Rb2SrCdBi2 (P-4m2)

This crystal was derived from Rb2SrCdAs2 (P-4m2) by replacing As by Bi.

Our DFT code relaxed the cell in HSE06, with our DFT code's soft PAW datasets, plane waves to 420 eV, Gaussian smearing of 0.02 eV. A copy was also relaxed with r2SCAN (our DFT code), r2SCAN+D4+SOC (our DFT code) and the machine-learned potential PET-OMAD-S.

Computing times, on virtual CPUs of a shared AMD EPYC server
Method | k-points | One run
HSE06 (our DFT code) | 5×5×3 | 93 s on 2 CPUs
HSE06 (VASP) | 3×3×2 | not given
r2SCAN (our DFT code) | 5×5×3 | 45 s on 1 CPU
r2SCAN+D4+SOC (our DFT code) | 5×5×3 | 84 s on 1 CPU
HSEsol (VASP) | 3×3×2 | not given
PET-OMAD-S | n/a | under 1 s on 1 CPU
One run is the wall time to compute the 6-atom cell from scratch, at fixed geometry with those k-points, plus any analysis of its bands, orbitals and charges, which differs between methods. Semilocal runs correct the energies, forces and stresses of HSE06 (VASP) for a coarse k-mesh, and a single run's time leaves them out.

The crystal is tetragonal (P-4m2). Its primitive cell in extended XYZ format, in Å:
6
Lattice="5.2747 0 0 0 5.2747 0 0 0 8.9119" pbc="T T T"
Bi 0 2.637 7.036
Bi 2.637 0 1.876
Rb 0 2.637 3.145
Rb 2.637 0 5.767
Sr 0 0 0
Cd 2.637 2.637 0

Band gap (eV): HSE06 gives 0.54, r2SCAN gives 0.43, r2SCAN+D4+SOC gives 0.05
Formation energy (eV/atom): HSE06 gives −0.615, r2SCAN gives −0.676, r2SCAN+D4+SOC gives −0.646, PET-OMAD-S gives −0.525
Volume per atom (Å³): HSE06 gives 41.33, r2SCAN gives 41.08, r2SCAN+D4+SOC gives 40.58, PET-OMAD-S gives 39.40
Bulk modulus (GPa): PET-OMAD-S gives 17
Harmonic-mean electron mass (m_e): r2SCAN gives 0.078

In HSE06 the gap is nearly direct; the valence edge is mainly Bi p; the conduction edge is mainly Bi s, Cd s and Bi p.

At 0 K, PET-OMAD-S finds no imaginary vibration in a supercell of 48 atoms.